Mo2Ge3 (I4/mmm)

Mo2Ge3 was modelled from W2Ge3 (I4/mmm; itself made from Ru2Al3 by substitution) by replacing W by Mo.

The DFT code relaxed the cell in r2SCAN, with the DFT code's soft PAW datasets, plane waves to 500 eV, Gaussian smearing of 0.1 eV. A copy was also relaxed with the hybrid HSE06.

Computing times, on virtual CPUs of a shared AMD EPYC server
Method | k-points | One run
r2SCAN | 11×11×11 | 56 s on 1 CPU
r2SCAN+SOC | 11×11×11 | 91 s on 1 CPU
HSE06 | 9×9×9 | 41 s on 6 CPUs
PBEsol+DMFT (w2dynamics) | 12×12×12 | not given
One run is the wall time to compute the 5-atom cell from scratch, at fixed geometry with those k-points, plus any analysis of its bands, orbitals and charges, which differs between methods. DMFT's k-points and times are for primitive cells, which can have fewer atoms, and one run covers its bands and all the iterations of its loop.

The plasma energy is the unscreened one, from the bands' slopes on the Fermi surface, which was sampled on a fine grid of its own, and not on the k-mesh. It is not the plasmon's energy, which is shifted by transitions between bands. Among metals that have been measured, Drude fits to optical data mostly come within 10% of such values for simple and noble metals. They are up to about 40% lower for transition metals and their compounds, and lower still for strongly correlated ones. The mean over directions is a root mean square. The product ρλ of resistivity and mean free path follows from the Fermi surface alone, which was sampled on a fine grid of its own, and not on the k-mesh. It assumes one mean free path λ for all electrons, and gives neither ρ nor λ by itself. The smaller it is, the less resistivity a thin film's or wire's surfaces add. As a guide to real films it is rough: among metals that have been measured, fits to resistivity against thickness match it for some, and are larger for most, at times tenfold. The mean over directions is a harmonic one. HSE06 tends to make a metal's bands too wide and its moments too large, so a GGA is often nearer to measurement.

The crystal is tetragonal (I4/mmm). Its primitive cell in extended XYZ format, in Å:
5
Lattice="0 -3.2495 0 -3.2495 0 0 1.6247 -1.6247 -7.1447" pbc="T T T"
Ge 0 0 0
Ge 0 -3.249 -2.809
Ge -1.625 -1.625 -4.335
Mo 0 -3.249 -5.673
Mo -1.625 -1.625 -1.472

At 0 K, PBEsol in a DFT program finds an imaginary vibration in a supercell of 320 atoms, which may only come from too few k-points, though HSE06 finds no imaginary vibration at the zone centre. In r2SCAN it is unstable against its elements.

Formation energy (eV/atom): r2SCAN gives 0.053, HSE06 gives 0.021
Volume per atom (Å³): r2SCAN gives 15.09, HSE06 gives 14.89
Drude plasma energy (mean over directions), in eV: r2SCAN gives 4.74
Resistivity times mean free path, ρλ (mean over directions), in 10⁻¹⁶ Ω m²: r2SCAN gives 11.7

It has no band gap in r2SCAN, and the states at the Fermi level are mainly Mo d. It has none in HSE06 either. PBEsol in a DFT program disagrees on the formation energy, giving −0.099 eV/atom. Dynamical mean-field theory (PBEsol+DMFT in w2dynamics; U = 3.2 eV and J = 0.53 eV on Mo d) describes the paramagnet at 600 K. Such results depend on U and J. The paramagnet is a Fermi liquid. It has a mass enhancement of 1.1 and no large unscreened d moment.